Relaxed structures: TlBiTe2

Films of TlBiTe2 with (10-10) faces were cut to different thicknesses. Each has the bulk's composition, and bare surfaces. The in-plane lattice was held at the bulk's, and all atoms relaxed.

TlBiTe2 (R-3m), relaxed in PBE:
{"group": "R-3m", "cell": {"a": 4.584, "c": 23.937}, "sites": [["Bi", "3a", 0, 0, 0], ["Te", "6c", 0, 0, 0.2593], ["Tl", "3b", 0, 0, 0.5]]}

The (10-10) surface of TlBiTe2 (R-3m), 4.0 Å film, relaxed in PBE:
12
Lattice="4.5844 0 0 0 23.9359 0 0 0 15.6455" pbc="T T F"
Te 2.292 15.753 5.726
Bi 2.292 8.603 6.982
Te 2.292 1.728 7.061
Te 0 21.727 7.533
Tl 2.292 18.69 7.621
Tl 0 3.989 7.823
Bi 0 15.957 7.823
Tl 2.292 13.225 8.025
Te 0 10.187 8.112
Te 2.292 6.251 8.585
Bi 2.292 23.311 8.664
Te 2.292 16.161 9.919

The (10-10) surface of TlBiTe2 (R-3m), 5.3 Å film, relaxed in PBE:
16
Lattice="4.5844 0 0 0 23.9359 0 0 0 16.9683" pbc="T T F"
Te 2.292 0.793 6.294
Tl 0 3.091 6.297
Te 2.292 6.274 7.154
Te 2.292 12.739 7.284
Te 2.292 17.145 7.341
Tl 2.292 21.635 7.419
Bi 0 15.059 7.794
Bi 2.292 9.895 7.894
Bi 0 6.062 9.074
Bi 2.292 0.899 9.174
Tl 0 18.258 9.55
Te 0 22.748 9.627
Te 0 3.219 9.685
Te 0 9.683 9.814
Tl 2.292 12.866 10.671
Te 0 15.164 10.674

The (10-10) surface of TlBiTe2 (R-3m), 6.6 Å film, relaxed in PBE:
20
Lattice="4.5844 0 0 0 23.9359 0 0 0 18.2911" pbc="T T F"
Tl 2.292 0.164 5.334
Bi 2.292 8.704 5.435
Te 2.292 6.15 6.611
Te 0 9.825 7.058
Te 2.292 21.427 7.189
Te 0 1.39 7.369
Te 2.292 15.321 8.083
Tl 0 20.098 8.741
Bi 0 7.158 8.755
Bi 2.292 0 9.146
Tl 2.292 11.968 9.146
Bi 0 16.778 9.536
Tl 0 3.838 9.55
Te 2.292 8.615 10.208
Te 0 22.546 10.922
Te 2.292 2.509 11.102
Te 0 14.111 11.233
Te 2.292 17.786 11.68
Bi 2.292 15.232 12.856
Tl 2.292 23.772 12.957

The (10-10) surface of TlBiTe2 (R-3m), 7.9 Å film, relaxed in PBE:
24
Lattice="4.5844 0 0 0 23.9359 0 0 0 19.6139" pbc="T T F"
Bi 2.292 8.338 5.941
Te 2.292 15.354 6.104
Tl 2.292 22.185 6.617
Te 0 10.083 6.771
Te 2.292 1.385 7.449
Bi 0 16.203 7.896
Te 2.292 6.367 8.047
Tl 2.292 12.605 7.978
Tl 0 3.308 8.52
Te 0 21.807 9.04
Bi 0 8.167 9.652
Te 0 13.974 9.83
Te 2.292 17.941 9.784
Bi 2.292 23.748 9.962
Te 2.292 10.108 10.574
Tl 2.292 4.671 11.094
Te 0 1.611 11.567
Tl 0 19.309 11.636
Bi 2.292 15.711 11.718
Te 0 6.593 12.165
Te 2.292 21.831 12.843
Tl 0 9.73 12.997
Te 0 16.561 13.51
Bi 0 23.576 13.673
